Crystal record: ZrZnSb2 (Amm2)

ZrZnSb2 was built from ZrAlSb2 (Amm2) by replacing Al by Zn.

Structure relaxed by r2SCAN in our DFT code. Relaxed separately: PBEsol (our DFT code).

Computing times, on virtual CPUs of a shared Intel Xeon server
Method | k-points | One run
r2SCAN (our DFT code) | 8×9×9 | 2.4 min on 1 CPU
PBEsol (our DFT code) | 8×9×9 | 89 s on 1 CPU
MS-PBEl (VASP) | 8×9×9 | not given
SCAN (VASP) | 8×9×9 | not given
HSE06 (our DFT code) | 7×7×7 | 91 s on 4 CPUs
One run is the wall time to compute the 4-atom cell from scratch, at fixed geometry with those k-points, plus any analysis of its bands, orbitals and charges, which differs between methods.

The plasma energy is the unscreened one, from the bands' slopes on the Fermi surface, which was sampled on a fine grid of its own, and not on the k-mesh. It is not the plasmon's energy, which is shifted by transitions between bands. Among metals that have been measured, Drude fits to optical data mostly come within 10% of such values for simple and noble metals. They are up to about 40% lower for transition metals and their compounds, and lower still for strongly correlated ones. The mean over directions is a root mean square. The product ρλ of resistivity and mean free path follows from the Fermi surface alone, which was sampled on a fine grid of its own, and not on the k-mesh. It assumes one mean free path λ for all electrons, and gives neither ρ nor λ by itself. The smaller it is, the less resistivity a thin film's or wire's surfaces add. As a guide to real films it is rough: among metals that have been measured, fits to resistivity against thickness match it for some, and are larger for most, at times tenfold. The mean over directions is a harmonic one.

The crystal is orthorhombic (Amm2). Its primitive cell in POSCAR format:
ZrZnSb2
1.0
4.0708 0 0
0 1.9569 5.6498
0 -1.9569 5.6498
Zn Zr Sb
1 1 2
Direct
0.5 0.8151 0.8151
0 0.0009 0.0009
0 0.2936 0.2936
0.5 0.5759 0.5759

At 0 K, PBEsol finds an imaginary vibration in a supercell of 192 atoms, which may only come from too few k-points.

Property | Method and value
Formation energy (eV/atom) | r2SCAN gives −0.418, PBEsol gives −0.410
Volume per atom (Å³) | r2SCAN gives 22.50, PBEsol gives 21.65
Drude plasma energy (mean over directions), in eV | r2SCAN gives 5.06, PBEsol gives 5.13
Resistivity times mean free path, ρλ (mean over directions), in 10⁻¹⁶ Ω m² | r2SCAN gives 13.6, PBEsol gives 12.5

It has no band gap in r2SCAN, and the states at the Fermi level are mainly Sb p and Zr d. It has none in HSE06 either.